Relaxed structures: SrTiO3

In SrTiO3, one O atom in 24 (6-fold site) was replaced by N, F or S. All runs used one cell of 40 atoms, in which the atoms and the lattice relaxed.

SrTiO3 (I4/mcm), relaxed in r2SCAN+D3(BJ):
{"group": "I4/mcm", "cell": {"a": 5.499, "c": 7.804}, "sites": [["O", "4a", 0, 0, 0.25], ["O", "8h", 0.232, 0.268, 0.5], ["Sr", "4b", 0, 0.5, 0.25], ["Ti", "4c", 0, 0, 0]]}

SrTiO3 (I4/mcm), relaxed in HISS:
{"group": "I4/mcm", "cell": {"a": 5.483, "c": 7.76}, "sites": [["O", "4a", 0, 0, 0.25], ["O", "8h", 0.2393, 0.2607, 0.5], ["Sr", "4b", 0, 0.5, 0.25], ["Ti", "4c", 0, 0, 0]]}

N substituting for O (6-fold site) in SrTiO3 (I4/mcm), 1 in 24, spin-polarized, relaxed in r2SCAN:
{"group": "I422", "cell": {"a": 7.811, "c": 15.717}, "sites": [["N", "2b", 0, 0, 0.5], ["O", "2a", 0, 0, 0], ["O", "4c", 0, 0.5, 0], ["O", "4d", 0, 0.5, 0.25], ["O", "4e", 0, 0, 0.2477], ["O", "16k", 0.0181, 0.2506, 0.8755], ["O", "16k", 0.0184, 0.2504, 0.3742], ["Sr", "8g", 0.2468, 0.2468, 0], ["Sr", "8j", 0.2494, 0.2506, 0.75], ["Ti", "4e", 0, 0, 0.1259], ["Ti", "4e", 0, 0, 0.3755], ["Ti", "8f", 0, 0.5, 0.1249]]}

N substituting for O (6-fold site) in SrTiO3 (I4/mcm), 1 in 24, spin-polarized, relaxed in PBEsol:
{"group": "I422", "cell": {"a": 7.769, "c": 15.669}, "sites": [["N", "2b", 0, 0, 0.5], ["O", "2a", 0, 0, 0], ["O", "4c", 0, 0.5, 0], ["O", "4d", 0, 0.5, 0.25], ["O", "4e", 0, 0, 0.2478], ["O", "16k", 0.0241, 0.2506, 0.8755], ["O", "16k", 0.0244, 0.2505, 0.3742], ["Sr", "8g", 0.2472, 0.2472, 0], ["Sr", "8j", 0.2491, 0.2509, 0.75], ["Ti", "4e", 0, 0, 0.126], ["Ti", "4e", 0, 0, 0.3761], ["Ti", "8f", 0, 0.5, 0.1249]]}

N substituting for O (6-fold site) in SrTiO3 (I4/mcm), 1 in 24, spin-polarized, relaxed in r2SCAN+D3(BJ):
{"group": "I422", "cell": {"a": 7.783, "c": 15.673}, "sites": [["N", "2b", 0, 0, 0.5], ["O", "2a", 0, 0, 0], ["O", "4c", 0, 0.5, 0], ["O", "4d", 0, 0.5, 0.25], ["O", "4e", 0, 0, 0.2478], ["O", "16k", 0.0188, 0.2505, 0.8755], ["O", "16k", 0.0191, 0.2504, 0.3742], ["Sr", "8g", 0.247, 0.247, 0], ["Sr", "8j", 0.2494, 0.2506, 0.75], ["Ti", "4e", 0, 0, 0.1257], ["Ti", "4e", 0, 0, 0.3753], ["Ti", "8f", 0, 0.5, 0.1249]]}

F substituting for O (6-fold site) in SrTiO3 (I4/mcm), 1 in 24, spin-polarized, relaxed in r2SCAN:
{"group": "I422", "cell": {"a": 7.806, "c": 15.751}, "sites": [["F", "2b", 0, 0, 0.5], ["O", "2a", 0, 0, 0], ["O", "4c", 0, 0.5, 0], ["O", "4d", 0, 0.5, 0.25], ["O", "4e", 0, 0, 0.2498], ["O", "16k", 0.0141, 0.2497, 0.8748], ["O", "16k", 0.0142, 0.2476, 0.3769], ["Sr", "8g", 0.2485, 0.2485, 0], ["Sr", "8j", 0.2497, 0.2503, 0.25], ["Ti", "4e", 0, 0, 0.1224], ["Ti", "4e", 0, 0, 0.3658], ["Ti", "8f", 0, 0.5, 0.1246]]}

F substituting for O (6-fold site) in SrTiO3 (I4/mcm), 1 in 24, spin-polarized, relaxed in PBEsol:
{"group": "I422", "cell": {"a": 7.764, "c": 15.702}, "sites": [["F", "2b", 0, 0, 0.5], ["O", "2a", 0, 0, 0], ["O", "4c", 0, 0.5, 0], ["O", "4d", 0, 0.5, 0.25], ["O", "4e", 0, 0, 0.2496], ["O", "16k", 0.0214, 0.2497, 0.8748], ["O", "16k", 0.0216, 0.2477, 0.3768], ["Sr", "8g", 0.248, 0.248, 0], ["Sr", "8j", 0.2496, 0.2504, 0.25], ["Ti", "4e", 0, 0, 0.1226], ["Ti", "4e", 0, 0, 0.3659], ["Ti", "8f", 0, 0.5, 0.1246]]}

F substituting for O (6-fold site) in SrTiO3 (I4/mcm), 1 in 24, spin-polarized, relaxed in r2SCAN+D3(BJ):
{"group": "I422", "cell": {"a": 7.78, "c": 15.698}, "sites": [["F", "2b", 0, 0, 0.5], ["O", "2a", 0, 0, 0], ["O", "4c", 0, 0.5, 0], ["O", "4d", 0, 0.5, 0.25], ["O", "4e", 0, 0, 0.2498], ["O", "16k", 0.0151, 0.2497, 0.8748], ["O", "16k", 0.0152, 0.2476, 0.377], ["Sr", "8g", 0.2484, 0.2484, 0], ["Sr", "8j", 0.2497, 0.2503, 0.25], ["Ti", "4e", 0, 0, 0.1225], ["Ti", "4e", 0, 0, 0.366], ["Ti", "8f", 0, 0.5, 0.1246]]}

F substituting for O (6-fold site) in SrTiO3 (I4/mcm), 1 in 24, spin-polarized, relaxed in HSE06:
{"group": "I422", "cell": {"a": 7.783, "c": 15.707}, "sites": [["F", "2b", 0, 0, 0.5], ["O", "2a", 0, 0, 0], ["O", "4c", 0, 0.5, 0], ["O", "4d", 0, 0.5, 0.25], ["O", "4e", 0, 0, 0.2498], ["O", "16k", 0.0112, 0.2497, 0.875], ["O", "16k", 0.0113, 0.2476, 0.3765], ["Sr", "8g", 0.248, 0.248, 0], ["Sr", "8j", 0.2498, 0.2502, 0.25], ["Ti", "4e", 0, 0, 0.1224], ["Ti", "4e", 0, 0, 0.3656], ["Ti", "8f", 0, 0.5, 0.1246]]}

S substituting for O (6-fold site) in SrTiO3 (I4/mcm), 1 in 24, relaxed in r2SCAN:
{"group": "I422", "cell": {"a": 7.799, "c": 16.198}, "sites": [["O", "2a", 0, 0, 0], ["O", "4c", 0, 0.5, 0], ["O", "4d", 0, 0.5, 0.25], ["O", "4e", 0, 0, 0.2423], ["O", "16k", 0.018, 0.2513, 0.3643], ["O", "16k", 0.0181, 0.2495, 0.8779], ["S", "2b", 0, 0, 0.5], ["Sr", "8g", 0.2416, 0.2416, 0], ["Sr", "8j", 0.2472, 0.2528, 0.75], ["Ti", "4e", 0, 0, 0.1219], ["Ti", "4e", 0, 0, 0.3583], ["Ti", "8f", 0, 0.5, 0.1269]]}

S substituting for O (6-fold site) in SrTiO3 (I4/mcm), 1 in 24, relaxed in PBEsol:
{"group": "I422", "cell": {"a": 7.756, "c": 16.137}, "sites": [["O", "2a", 0, 0, 0], ["O", "4c", 0, 0.5, 0], ["O", "4d", 0, 0.5, 0.25], ["O", "4e", 0, 0, 0.2423], ["O", "16k", 0.0246, 0.2513, 0.3647], ["O", "16k", 0.0248, 0.2495, 0.878], ["S", "2b", 0, 0, 0.5], ["Sr", "8g", 0.2421, 0.2421, 0], ["Sr", "8j", 0.2463, 0.2537, 0.75], ["Ti", "4e", 0, 0, 0.1216], ["Ti", "4e", 0, 0, 0.3583], ["Ti", "8f", 0, 0.5, 0.1267]]}

S substituting for O (6-fold site) in SrTiO3 (I4/mcm), 1 in 24, relaxed in r2SCAN+D3(BJ):
{"group": "I422", "cell": {"a": 7.772, "c": 16.141}, "sites": [["O", "2a", 0, 0, 0], ["O", "4c", 0, 0.5, 0], ["O", "4d", 0, 0.5, 0.25], ["O", "4e", 0, 0, 0.2423], ["O", "16k", 0.0193, 0.2513, 0.3645], ["O", "16k", 0.0193, 0.2495, 0.8779], ["S", "2b", 0, 0, 0.5], ["Sr", "8g", 0.2419, 0.2419, 0], ["Sr", "8j", 0.2471, 0.2529, 0.75], ["Ti", "4e", 0, 0, 0.1219], ["Ti", "4e", 0, 0, 0.3584], ["Ti", "8f", 0, 0.5, 0.1268]]}

S substituting for O (6-fold site) in SrTiO3 (I4/mcm), 1 in 24, relaxed in HSE06:
{"group": "I422", "cell": {"a": 7.775, "c": 16.146}, "sites": [["O", "2a", 0, 0, 0], ["O", "4c", 0, 0.5, 0], ["O", "4d", 0, 0.5, 0.25], ["O", "4e", 0, 0, 0.2423], ["O", "16k", 0.014, 0.2513, 0.3641], ["O", "16k", 0.0142, 0.2495, 0.8779], ["S", "2b", 0, 0, 0.5], ["Sr", "8g", 0.2419, 0.2419, 0], ["Sr", "8j", 0.2478, 0.2522, 0.75], ["Ti", "4e", 0, 0, 0.1218], ["Ti", "4e", 0, 0, 0.3579], ["Ti", "8f", 0, 0.5, 0.127]]}
